Relaxed structures: Ag2CdSiSe2Te2

The Se and Te atoms of Ag2CdSiSe2Te2 were arranged in different patterns on the sites that they share. All patterns used one cell of 16 atoms with 8 of these sites, and the atoms and the lattice relaxed.

Ag2CdSiSe2Te2 (Pm), relaxed in PBEsol (VASP):
{"group": "Pm", "cell": {"a": 7.36, "b": 8.542, "c": 7.475, "beta": 109.8}, "sites": [["Ag", "2c", 0.2138, 0.2379, 0.2336], ["Ag", "2c", 0.7475, 0.2679, 0.7704], ["Cd", "1a", 0.2426, 0, 0.7582], ["Cd", "1b", 0.7375, 0.5, 0.2612], ["Se", "1a", 0.0868, 0, 0.3744], ["Se", "1b", 0.5821, 0.5, 0.8798], ["Se", "2c", 0.1237, 0.2778, 0.8697], ["Si", "1a", 0.7545, 0, 0.2745], ["Si", "1b", 0.2482, 0.5, 0.7724], ["Te", "1a", 0.651, 0, 0.9149], ["Te", "1b", 0.1443, 0.5, 0.4108], ["Te", "2c", 0.6071, 0.2288, 0.3876]]}

Ag2CdSiSe2Te2 (Pm), relaxed in r2SCAN (VASP):
{"group": "Pm", "cell": {"a": 7.473, "b": 8.587, "c": 7.585, "beta": 110.6}, "sites": [["Ag", "2c", 0.2132, 0.2374, 0.2337], ["Ag", "2c", 0.7496, 0.2683, 0.7718], ["Cd", "1a", 0.2432, 0, 0.7582], ["Cd", "1b", 0.7359, 0.5, 0.2599], ["Se", "1a", 0.0807, 0, 0.3759], ["Se", "1b", 0.5768, 0.5, 0.8788], ["Se", "2c", 0.1278, 0.2804, 0.8674], ["Si", "1a", 0.7533, 0, 0.2748], ["Si", "1b", 0.2481, 0.5, 0.7711], ["Te", "1a", 0.6507, 0, 0.919], ["Te", "1b", 0.1422, 0.5, 0.4131], ["Te", "2c", 0.6094, 0.2275, 0.3862]]}

Ag2CdSiSe2Te2 (Cm), relaxed in PBEsol (VASP):
{"group": "Cm", "cell": {"a": 12.121, "b": 8.541, "c": 8.54, "beta": 90.92}, "sites": [["Ag", "4b", 0.0102, 0.238, 0.728], ["Ag", "4b", 0.0106, 0.2681, 0.255], ["Cd", "2a", 0.2527, 0, 0.5017], ["Cd", "2a", 0.2694, 0.5, 0.9977], ["Se", "2a", 0.3726, 0, 0.2383], ["Se", "2a", 0.3767, 0.5, 0.7236], ["Se", "4b", 0.1445, 0.2804, 0.4976], ["Si", "2a", 0.2574, 0.5, 0.5099], ["Si", "2a", 0.2632, 0, 0.0146], ["Te", "2a", 0.3861, 0, 0.7759], ["Te", "2a", 0.3906, 0.5, 0.2835], ["Te", "4b", 0.1349, 0.2321, 0.9967]]}

Ag2CdSiSe2Te2 (Cm), relaxed in r2SCAN (VASP):
{"group": "Cm", "cell": {"a": 12.36, "b": 8.586, "c": 8.584, "beta": 90.9}, "sites": [["Ag", "4b", 0.0102, 0.2375, 0.7278], ["Ag", "4b", 0.0107, 0.2687, 0.2563], ["Cd", "2a", 0.2534, 0, 0.5007], ["Cd", "2a", 0.2691, 0.5, 0.9982], ["Se", "2a", 0.3694, 0, 0.2346], ["Se", "2a", 0.3737, 0.5, 0.722], ["Se", "4b", 0.1476, 0.2829, 0.4983], ["Si", "2a", 0.2579, 0.5, 0.5099], ["Si", "2a", 0.2624, 0, 0.0135], ["Te", "2a", 0.3838, 0, 0.777], ["Te", "2a", 0.3888, 0.5, 0.285], ["Te", "4b", 0.1367, 0.2307, 0.9972]]}

Ag2CdSiSe2Te2 (Pc), relaxed in PBEsol (VASP):
{"group": "Pc", "cell": {"a": 7.367, "b": 8.532, "c": 8.547, "beta": 124.62}, "sites": [["Ag", "2a", 0.005, 0.0097, 0.2591], ["Ag", "2a", 0.9516, 0.48, 0.2352], ["Cd", "2a", 0.4794, 0.2444, 0.7402], ["Se", "2a", 0.2459, 0.0243, 0.1247], ["Se", "2a", 0.7074, 0.2338, 0.1232], ["Si", "2a", 0.479, 0.2386, 0.2273], ["Te", "2a", 0.2278, 0.4759, 0.1177], ["Te", "2a", 0.7349, 0.2442, 0.588]]}

Ag2CdSiSe2Te2 (Pc), relaxed in r2SCAN (VASP):
{"group": "Pc", "cell": {"a": 7.473, "b": 8.582, "c": 8.599, "beta": 124.29}, "sites": [["Ag", "2a", 0.0042, 0.0117, 0.2583], ["Ag", "2a", 0.9524, 0.4809, 0.2356], ["Cd", "2a", 0.4796, 0.245, 0.7402], ["Se", "2a", 0.2514, 0.0259, 0.1268], ["Se", "2a", 0.7013, 0.2355, 0.1227], ["Si", "2a", 0.4789, 0.2381, 0.2277], ["Te", "2a", 0.2321, 0.4736, 0.1197], ["Te", "2a", 0.7311, 0.2431, 0.5845]]}
